Monoclinic Fe4SbB3O10 from first principles

The starting structure is that of Cd4BiB3O10 (Cm), with Cd replaced by Fe, and Bi replaced by Sb.

VASP relaxed the atoms and the lattice in PBE+U, with PBE PAW potentials (B, O, Fe_pv, Sb), a 520 eV cutoff, Gaussian smearing of 0.05 eV, U = 5.3 eV on Fe d and 3×3×7 k-points along the computed cell's own vectors. r2SCAN was run once at that geometry, with no U, from the same starting spins. The spins are collinear and spin–orbit coupling is left out, so no moment has an orbital part. An atom's moment is the part within a sphere round it, so the atoms' moments needn't add up to the cell's. In a test, such moments on V to Ni lay typically 0.2 to 0.4 μB from measured ordered moments. In a test, a search of spin orders like the one below ended with antiparallel spins for three in four known antiferromagnets, and with parallel ones for seven in eight ferromagnets.

Computing times, on virtual CPUs of a shared Intel Xeon server
Method | k-points | Work | Runs | Total CPU time
PBE+U (VASP) | 3×3×7 | 1 cell of 18 atoms, relaxed | 18 | 5.7 h
r2SCAN (VASP) | 3×3×7 | 1 cell of 18 atoms, fixed geometry | 1 | 3.4 h
A total includes any relaxation, mostly from another method's geometry, and further runs for band edges, spin states, other properties or references, whose cells and meshes can differ.

The PBE+U formation energy is against the pure elements, each relaxed by the same method but with no U on Fe. It includes the fitted corrections of Wang et al. (2021) that the Materials Project uses: −0.687 eV for each O and −2.256 eV for each Fe. In a test on known compounds, such values lay typically 0.05 eV per atom from measured enthalpies, and over 0.18 in one case of ten. It doesn't show whether the crystal is stable against other compounds.

The crystal is monoclinic (Cm). Its 18-atom cell in extended XYZ format, in Å:
18
Lattice="3.9411 -7.8963 -0.1242 3.9411 7.8963 -0.1242 -0.7247 0 3.3815" pbc="T T T"
B 4.639 3.164 1.191
B 4.639 -3.164 1.191
B 0.713 0 2.732
O 3.695 -2.3 0.668
O 3.695 2.3 0.668
O 4.593 4.539 0.896
O 4.593 -4.539 0.896
O 5.66 -2.75 2.01
O 5.66 2.75 2.01
O 0.052 -1.203 2.676
O 0.052 1.203 2.676
O 2.11 0 2.801
O 5.948 0 0.235
Fe 3.114 6.122 0.577
Fe 3.114 -6.122 0.577
Fe 1.416 -2.807 2.896
Fe 1.416 2.807 2.896
Sb 4.107 0 1.08

Spin moments in μB, in the same order of atoms:
PBE+U: 0.00 0.00 0.00 0.02 −0.02 0.05 −0.05 0.01 −0.01 0.05 −0.05 0.00 0.00 3.76 −3.76 3.74 −3.74 0.00
r2SCAN: −0.01 0.01 0.00 0.04 −0.04 0.10 −0.10 0.03 −0.03 0.09 −0.09 0.00 0.00 3.66 −3.66 3.62 −3.62 0.00

Net spin moment of the 18-atom cell: PBE+U gives 0.00 μB, r2SCAN gives 0.00 μB
Formation energy: PBE+U gives −2.077 eV/atom
Volume: PBE+U gives 11.61 Å³ per atom

In PBE+U the state given has antiparallel spins that cancel, and a gap at the computed k-points. Its spins started with sizes of 5 μB on Fe. The crystal was first relaxed from a start with parallel spins, and two other patterns of signs were then tried at that geometry. The lower lay 5 meV per atom of Fe below the first state, so it was relaxed in its turn and is the one given. The first had parallel spins, with a net moment of 16.00 μB for this cell. So small a difference leaves the true order open. The relaxation kept the symmetry of the atoms and their starting spins. Any distortions of under 0.02 Å were then averaged out.